Relaxed structures: Ca2Sb

In Ca2Sb, every Ca atom was replaced by Mg, Ba or La. Each began in the structure of Ca2Sb, and the atoms and the lattice relaxed within its symmetry.

Ba2Sb (I4/mmm), relaxed in PBEsol (VASP):
{"group": "I4/mmm", "cell": {"a": 5.153, "c": 18.822}, "sites": [["Ba", "4c", 0, 0.5, 0], ["Ba", "4e", 0, 0, 0.3192], ["Sb", "4e", 0, 0, 0.1333]]}

La2Sb (I4/mmm), held on the lattice of Ca2Sb, relaxed in PBEsol (VASP):
{"group": "I4/mmm", "cell": {"a": 4.708, "c": 16.577}, "sites": [["La", "4c", 0, 0.5, 0], ["La", "4e", 0, 0, 0.3263], ["Sb", "4e", 0, 0, 0.138]]}
